Crystal record: Mg4Au8Al3Si (Pm-3m)

Mg4Au8Al3Si was modelled from MgRh2Si (Fm-3m) by replacing 75% of the Si by Al in an ordered pattern, then replacing Rh by Au.

How was it computed?
The geometry is from r2SCAN (our DFT code, 500 eV cutoff) under symmetry constraints. Single-point runs followed with the hybrid HSE06 (our DFT code). Values from PBEsol (our DFT code) and the machine-learned potential SevenNet-l3i5 follow a separate relaxation.

Computing times, on virtual CPUs of a shared Intel Xeon server
Method | k-points | One run
r2SCAN (our DFT code) | 5×5×5 | 79 s on 1 CPU
r2SCAN (VASP) | 5×5×5 | not given
PBEsol (our DFT code) | 5×5×5 | 43 s on 1 CPU
OFR2 (VASP) | 5×5×5 | not given
r2SCAN+rVV10 (our DFT code) | 5×5×5 | 53 s on 1 CPU
HSE06 (our DFT code) | 5×5×5 | 3.2 min on 8 CPUs
SevenNet-l3i5 | n/a | 1.5 s on 1 CPU
One run is the wall time to compute the 16-atom cell from scratch, at fixed geometry with those k-points, plus any analysis of its bands, orbitals and charges, which differs between methods.

HSE06 tends to make a metal's bands too wide and its moments too large, so a GGA is often nearer to measurement. The density of states is a broadened average over interpolated bands, and can be 20% or more from the value at the Fermi level itself.

What does the calculation predict?
Method | Formation energy (eV/atom) | Volume per atom (Å³) | Density of states within 0.4 eV of E_F (states/eV per atom) | Highest phonon at Γ (cm⁻¹)
r2SCAN | −0.393 | 16.68 | 0.28 | n/a
HSE06 | n/a | n/a | 0.23 | n/a
PBEsol | −0.426 | 16.49 | 0.30 | 290
SevenNet-l3i5 | −0.429 | 17.23 | n/a | 247

It has no band gap in r2SCAN. It has none in HSE06 either.

What is known of its stability?
At 0 K, SevenNet-l3i5 finds it unstable, with imaginary vibration at the zone centre (down to 30i cm⁻¹).

Where are the atoms?
data_Mg4Au8Al3Si
_symmetry_space_group_name_H-M 'Pm-3m'
_symmetry_Int_Tables_number 221
_cell_length_a 6.438
_cell_length_b 6.438
_cell_length_c 6.438
_cell_angle_alpha 90
_cell_angle_beta 90
_cell_angle_gamma 90
loop_
_atom_site_label
_atom_site_fract_x
_atom_site_fract_y
_atom_site_fract_z
Mg1 0 0 0.5
Mg2 0.5 0.5 0.5
Al1 0 0.5 0.5
Si1 0 0 0
Au1 0.2526 0.2526 0.2526